Relaxed structures: BaZrAl4Ge4

In BaZrAl4Ge4, a fraction x of the Ge atoms was replaced by Si. Every composition used one cell of 10 atoms with 4 of these sites, and the atoms and the lattice relaxed.

BaZrAl4Ge4 (P2/m), relaxed in vdW-DF-C09 (SIESTA):
{"group": "P2/m", "cell": {"a": 6.952, "b": 4.238, "c": 7.345, "beta": 90.45}, "sites": [["Al", "2m", 0.3873, 0, 0.336], ["Al", "2n", 0.3428, 0.5, 0.8229], ["Ba", "1a", 0, 0, 0], ["Ge", "2m", 0.2339, 0, 0.6438], ["Ge", "2n", 0.2814, 0.5, 0.1817], ["Zr", "1f", 0, 0.5, 0.5]]}

BaZrAl4SiGe3 (Pm), relaxed in vdW-DF-C09 (SIESTA):
{"group": "Pm", "cell": {"a": 6.932, "b": 4.217, "c": 7.335, "beta": 90.36}, "sites": [["Al", "1a", 0.3822, 0, 0.3352], ["Al", "1a", 0.6119, 0, 0.6641], ["Al", "1b", 0.3438, 0.5, 0.8285], ["Al", "1b", 0.6528, 0.5, 0.1758], ["Ba", "1a", 0.0004, 0, 0.0011], ["Ge", "1a", 0.2346, 0, 0.646], ["Ge", "1a", 0.7649, 0, 0.356], ["Ge", "1b", 0.7195, 0.5, 0.8182], ["Si", "1b", 0.2817, 0.5, 0.1829], ["Zr", "1b", 0.0083, 0.5, 0.4921]]}

BaZrAl4Si2Ge2 (P2/m), relaxed in vdW-DF-C09 (SIESTA):
{"group": "P2/m", "cell": {"a": 6.9, "b": 4.208, "c": 7.31, "beta": 90.21}, "sites": [["Al", "2m", 0.3835, 0, 0.334], ["Al", "2n", 0.3472, 0.5, 0.8285], ["Ba", "1a", 0, 0, 0], ["Ge", "2m", 0.2358, 0, 0.6455], ["Si", "2n", 0.2807, 0.5, 0.1826], ["Zr", "1f", 0, 0.5, 0.5]]}

BaZrAl4Si3Ge (Pm), relaxed in vdW-DF-C09 (SIESTA):
{"group": "Pm", "cell": {"a": 6.882, "b": 4.196, "c": 7.272, "beta": 90.25}, "sites": [["Al", "1a", 0.3906, 0, 0.3317], ["Al", "1a", 0.6193, 0, 0.6627], ["Al", "1b", 0.3466, 0.5, 0.8285], ["Al", "1b", 0.6566, 0.5, 0.1777], ["Ba", "1a", 0.9991, 0, 0.0008], ["Ge", "1a", 0.2347, 0, 0.6431], ["Si", "1a", 0.7641, 0, 0.3543], ["Si", "1b", 0.2807, 0.5, 0.1833], ["Si", "1b", 0.7179, 0.5, 0.8193], ["Zr", "1b", 0.9904, 0.5, 0.4986]]}

BaZrAl4Si4 (P2/m), relaxed in vdW-DF-C09 (SIESTA):
{"group": "P2/m", "cell": {"a": 6.856, "b": 4.185, "c": 7.235, "beta": 90.29}, "sites": [["Al", "2m", 0.3875, 0, 0.3347], ["Al", "2n", 0.3424, 0.5, 0.8221], ["Ba", "1a", 0, 0, 0], ["Si", "2m", 0.2348, 0, 0.6432], ["Si", "2n", 0.2821, 0.5, 0.181], ["Zr", "1f", 0, 0.5, 0.5]]}
